Relaxed structures: GeC

In GeC, every Ge atom was replaced by Si or Sn. Each began in the structure of GeC, and the atoms and the lattice relaxed within its symmetry.

GeC (F-43m), relaxed in PBEsol+D3 (GPAW):
{"group": "F-43m", "cell": {"a": 4.569}, "sites": [["C", "4c", 0.25, 0.25, 0.25], ["Ge", "4a", 0, 0, 0]]}

SnC (F-43m), relaxed in PBEsol+D3 (GPAW):
{"group": "F-43m", "cell": {"a": 5.009}, "sites": [["C", "4c", 0.25, 0.25, 0.25], ["Sn", "4a", 0, 0, 0]]}

SiC (F-43m), held on the lattice of GeC, relaxed in r2SCAN (VASP):
{"group": "F-43m", "cell": {"a": 4.571}, "sites": [["C", "4c", 0.25, 0.25, 0.25], ["Si", "4a", 0, 0, 0]]}

SiC (F-43m), held on the lattice of GeC, relaxed in PBEsol (ABINIT):
{"group": "F-43m", "cell": {"a": 4.571}, "sites": [["C", "4c", 0.25, 0.25, 0.25], ["Si", "4a", 0, 0, 0]]}

SiC (F-43m), held on the lattice of GeC, relaxed in PBEsol+D3 (GPAW):
{"group": "F-43m", "cell": {"a": 4.569}, "sites": [["C", "4c", 0.25, 0.25, 0.25], ["Si", "4a", 0, 0, 0]]}

SiC (F-43m), held on the lattice of GeC, relaxed in LDA (CP2K):
{"group": "F-43m", "cell": {"a": 4.506}, "sites": [["C", "4c", 0.25, 0.25, 0.25], ["Si", "4a", 0, 0, 0]]}
